Relaxed structures: Sb2Sc2Se3Te3

Biaxial strain was applied to Sb2Sc2Se3Te3 in the (0001) plane. Positive strain is tensile. Indices refer to the conventional cell of the ordered crystal (R3m). The atoms and the rest of the lattice relaxed, so that the only stress is the imposed one.

Sb2Sc2Se3Te3 (R3m), relaxed in HSE06+D3 (VASP):
{"group": "R3m", "cell": {"a": 4.04, "c": 58.642}, "sites": [["Sb", "3a", 0, 0, 0.1956], ["Sb", "3a", 0, 0, 0.6989], ["Sc", "3a", 0, 0, 0.3043], ["Sc", "3a", 0, 0, 0.8006], ["Se", "3a", 0, 0, 0.1117], ["Se", "3a", 0, 0, 0.4947], ["Se", "3a", 0, 0, 0.9977], ["Te", "3a", 0, 0, 0.395], ["Te", "3a", 0, 0, 0.6098], ["Te", "3a", 0, 0, 0.8918]]}

Sb2Sc2Se3Te3 (R3m), relaxed in rev-vdW-DF2 (Quantum ESPRESSO):
{"group": "R3m", "cell": {"a": 4.058, "c": 58.573}, "sites": [["Sb", "3a", 0, 0, 0.1961], ["Sb", "3a", 0, 0, 0.6995], ["Sc", "3a", 0, 0, 0.304], ["Sc", "3a", 0, 0, 0.8001], ["Se", "3a", 0, 0, 0.1109], ["Se", "3a", 0, 0, 0.4939], ["Se", "3a", 0, 0, 0.9969], ["Te", "3a", 0, 0, 0.3964], ["Te", "3a", 0, 0, 0.6091], ["Te", "3a", 0, 0, 0.8931]]}

Sb2Sc2Se3Te3 (R3m), -0.5% biaxial strain in the (0001) plane, relaxed in HSE06+D3 (VASP):
{"group": "R3m", "cell": {"a": 4.019, "c": 58.84}, "sites": [["Sb", "3a", 0, 0, 0.1956], ["Sb", "3a", 0, 0, 0.6989], ["Sc", "3a", 0, 0, 0.3042], ["Sc", "3a", 0, 0, 0.8006], ["Se", "3a", 0, 0, 0.1116], ["Se", "3a", 0, 0, 0.4947], ["Se", "3a", 0, 0, 0.9977], ["Te", "3a", 0, 0, 0.3951], ["Te", "3a", 0, 0, 0.6097], ["Te", "3a", 0, 0, 0.8919]]}

Sb2Sc2Se3Te3 (R3m), -0.5% biaxial strain in the (0001) plane, relaxed in rev-vdW-DF2 (Quantum ESPRESSO):
{"group": "R3m", "cell": {"a": 4.038, "c": 58.789}, "sites": [["Sb", "3a", 0, 0, 0.1961], ["Sb", "3a", 0, 0, 0.6995], ["Sc", "3a", 0, 0, 0.304], ["Sc", "3a", 0, 0, 0.8001], ["Se", "3a", 0, 0, 0.1108], ["Se", "3a", 0, 0, 0.4939], ["Se", "3a", 0, 0, 0.9969], ["Te", "3a", 0, 0, 0.3965], ["Te", "3a", 0, 0, 0.609], ["Te", "3a", 0, 0, 0.8932]]}

Sb2Sc2Se3Te3 (R3m), -0.5% biaxial strain in the (0001) plane, relaxed in r2SCAN+D3(BJ) (VASP):
{"group": "R3m", "cell": {"a": 4.029, "c": 59.049}, "sites": [["Sb", "3a", 0, 0, 0.1956], ["Sb", "3a", 0, 0, 0.6991], ["Sc", "3a", 0, 0, 0.3043], ["Sc", "3a", 0, 0, 0.8004], ["Se", "3a", 0, 0, 0.1115], ["Se", "3a", 0, 0, 0.4943], ["Se", "3a", 0, 0, 0.9976], ["Te", "3a", 0, 0, 0.3955], ["Te", "3a", 0, 0, 0.6098], ["Te", "3a", 0, 0, 0.892]]}

Sb2Sc2Se3Te3 (R3m), -1% biaxial strain in the (0001) plane, relaxed in HSE06+D3 (VASP):
{"group": "R3m", "cell": {"a": 3.999, "c": 59.031}, "sites": [["Sb", "3a", 0, 0, 0.1957], ["Sb", "3a", 0, 0, 0.6989], ["Sc", "3a", 0, 0, 0.3042], ["Sc", "3a", 0, 0, 0.8006], ["Se", "3a", 0, 0, 0.1115], ["Se", "3a", 0, 0, 0.4947], ["Se", "3a", 0, 0, 0.9977], ["Te", "3a", 0, 0, 0.3952], ["Te", "3a", 0, 0, 0.6096], ["Te", "3a", 0, 0, 0.892]]}

Sb2Sc2Se3Te3 (R3m), -1% biaxial strain in the (0001) plane, relaxed in rev-vdW-DF2 (Quantum ESPRESSO):
{"group": "R3m", "cell": {"a": 4.018, "c": 59.002}, "sites": [["Sb", "3a", 0, 0, 0.3005], ["Sb", "3a", 0, 0, 0.8039], ["Sc", "3a", 0, 0, 0.1999], ["Sc", "3a", 0, 0, 0.696], ["Se", "3a", 0, 0, 0.003], ["Se", "3a", 0, 0, 0.5061], ["Se", "3a", 0, 0, 0.8893], ["Te", "3a", 0, 0, 0.1068], ["Te", "3a", 0, 0, 0.3911], ["Te", "3a", 0, 0, 0.6035]]}

Sb2Sc2Se3Te3 (R3m), -1% biaxial strain in the (0001) plane, relaxed in r2SCAN+D3(BJ) (VASP):
{"group": "R3m", "cell": {"a": 4.009, "c": 59.253}, "sites": [["Sb", "3a", 0, 0, 0.3009], ["Sb", "3a", 0, 0, 0.8044], ["Sc", "3a", 0, 0, 0.1996], ["Sc", "3a", 0, 0, 0.6957], ["Se", "3a", 0, 0, 0.0024], ["Se", "3a", 0, 0, 0.5057], ["Se", "3a", 0, 0, 0.8887], ["Te", "3a", 0, 0, 0.1079], ["Te", "3a", 0, 0, 0.3903], ["Te", "3a", 0, 0, 0.6044]]}

Sb2Sc2Se3Te3 (R3m), -1.5% biaxial strain in the (0001) plane, relaxed in HSE06+D3 (VASP):
{"group": "R3m", "cell": {"a": 3.979, "c": 59.222}, "sites": [["Sb", "3a", 0, 0, 0.3011], ["Sb", "3a", 0, 0, 0.8043], ["Sc", "3a", 0, 0, 0.1994], ["Sc", "3a", 0, 0, 0.6958], ["Se", "3a", 0, 0, 0.0023], ["Se", "3a", 0, 0, 0.5053], ["Se", "3a", 0, 0, 0.8887], ["Te", "3a", 0, 0, 0.1079], ["Te", "3a", 0, 0, 0.3905], ["Te", "3a", 0, 0, 0.6048]]}

Sb2Sc2Se3Te3 (R3m), -1.5% biaxial strain in the (0001) plane, relaxed in rev-vdW-DF2 (Quantum ESPRESSO):
{"group": "R3m", "cell": {"a": 3.997, "c": 59.215}, "sites": [["Sb", "3a", 0, 0, 0.1962], ["Sb", "3a", 0, 0, 0.6996], ["Sc", "3a", 0, 0, 0.304], ["Sc", "3a", 0, 0, 0.8001], ["Se", "3a", 0, 0, 0.1105], ["Se", "3a", 0, 0, 0.4939], ["Se", "3a", 0, 0, 0.997], ["Te", "3a", 0, 0, 0.3966], ["Te", "3a", 0, 0, 0.6089], ["Te", "3a", 0, 0, 0.8933]]}

Sb2Sc2Se3Te3 (R3m), -1.5% biaxial strain in the (0001) plane, relaxed in r2SCAN+D3(BJ) (VASP):
{"group": "R3m", "cell": {"a": 3.988, "c": 59.45}, "sites": [["Sb", "3a", 0, 0, 0.3009], ["Sb", "3a", 0, 0, 0.8044], ["Sc", "3a", 0, 0, 0.1996], ["Sc", "3a", 0, 0, 0.6957], ["Se", "3a", 0, 0, 0.0024], ["Se", "3a", 0, 0, 0.5057], ["Se", "3a", 0, 0, 0.8888], ["Te", "3a", 0, 0, 0.1078], ["Te", "3a", 0, 0, 0.3904], ["Te", "3a", 0, 0, 0.6044]]}

Sb2Sc2Se3Te3 (R3m), -1.5% biaxial strain in the (0001) plane, other dimensions held, relaxed in HSE06+D3 (VASP):
{"group": "R3m", "cell": {"a": 3.979, "c": 58.651}, "sites": [["Sb", "3a", 0, 0, 0.3008], ["Sb", "3a", 0, 0, 0.8041], ["Sc", "3a", 0, 0, 0.1996], ["Sc", "3a", 0, 0, 0.6959], ["Se", "3a", 0, 0, 0.0024], ["Se", "3a", 0, 0, 0.5054], ["Se", "3a", 0, 0, 0.8891], ["Te", "3a", 0, 0, 0.1075], ["Te", "3a", 0, 0, 0.3909], ["Te", "3a", 0, 0, 0.6043]]}

Sb2Sc2Se3Te3 (R3m), -1.5% biaxial strain in the (0001) plane, other dimensions held, relaxed in rev-vdW-DF2 (Quantum ESPRESSO):
{"group": "R3m", "cell": {"a": 3.997, "c": 58.575}, "sites": [["Sb", "3a", 0, 0, 0.1964], ["Sb", "3a", 0, 0, 0.6998], ["Sc", "3a", 0, 0, 0.3039], ["Sc", "3a", 0, 0, 0.8], ["Se", "3a", 0, 0, 0.1102], ["Se", "3a", 0, 0, 0.4938], ["Se", "3a", 0, 0, 0.9969], ["Te", "3a", 0, 0, 0.397], ["Te", "3a", 0, 0, 0.6085], ["Te", "3a", 0, 0, 0.8937]]}

Sb2Sc2Se3Te3 (R3m), -1.5% biaxial strain in the (0001) plane, other dimensions held, relaxed in r2SCAN+D3(BJ) (VASP):
{"group": "R3m", "cell": {"a": 3.988, "c": 58.843}, "sites": [["Sb", "3a", 0, 0, 0.3007], ["Sb", "3a", 0, 0, 0.8042], ["Sc", "3a", 0, 0, 0.1998], ["Sc", "3a", 0, 0, 0.6958], ["Se", "3a", 0, 0, 0.0025], ["Se", "3a", 0, 0, 0.5058], ["Se", "3a", 0, 0, 0.8891], ["Te", "3a", 0, 0, 0.1074], ["Te", "3a", 0, 0, 0.3908], ["Te", "3a", 0, 0, 0.604]]}
